SnSiC2 (P63mc)

The starting structure is that of SiC (P6_3mc), with half of the Si replaced by Sn in one ordered arrangement.

Our DFT code relaxed the cell in PBE, with our DFT code's soft PAW datasets, plane waves to 420 eV, Gaussian smearing of 0.02 eV. That geometry also served for G0W0@PBE (VASP) and SCAN (GPAW). A copy was also relaxed with the machine-learned potential PET-OMat-S.

The G0W0@PBE gap is rough, as its k-mesh is coarse. The formation energy's elemental references include diamond-cubic C.

The crystal is hexagonal (P63mc). Its primitive cell in POSCAR format:
SnSiC2
1.0
0 2.894 1.6709
0 -2.894 1.6709
11.0459 0 0
C Si Sn
4 2 2
Direct
0.6667 0.3333 0.2342
0.3333 0.6667 0.7342
0 0 0.5127
0 0 0.0127
0.6667 0.3333 0.065
0.3333 0.6667 0.565
0 0 0.3121
0 0 0.8121

Si has 4 C at 1.87 to 2.01 Å; Sn has 4 C at 2.11 to 2.22 Å.

Property | Method and value
Band gap (eV) | PBE gives 1.13, G0W0@PBE gives 1.70, SCAN gives 1.35
Formation energy (eV/atom) | PBE gives 0.409, PET-OMat-S gives 0.409
Volume per atom (Å³) | PBE gives 13.35, PET-OMat-S gives 13.38
Mean static permittivity | PBE gives 12.2
Bulk modulus (GPa) | PBE gives 158, PET-OMat-S gives 157
Harmonic-mean electron mass (m_e) | PBE gives 0.318, SCAN gives 0.311

In PBE the gap is indirect; the valence edge is mainly C p. The hybrid B3LYP in the program VASP disagrees on the band gap, giving 2.52 eV.

At 0 K, PBE finds no imaginary vibration at the zone centre. In PBE it is unstable against its elements.

Computing times, on virtual CPUs of a shared Intel Xeon (Granite Rapids) server
Method | k-points | One run
PBE (our DFT code) | 9×9×3 | 18 s on 1 CPU
SCAN (GPAW) | 9×9×3 | not given
B3LYP (VASP) | 5×5×2 | not given
G0W0@PBE (VASP) | 4×4×1 | not given
PET-OMat-S | n/a | under 1 s on 1 CPU
One run is the wall time to compute the 8-atom cell from scratch, at fixed geometry with those k-points, plus any analysis of its bands, orbitals and charges, which differs between methods.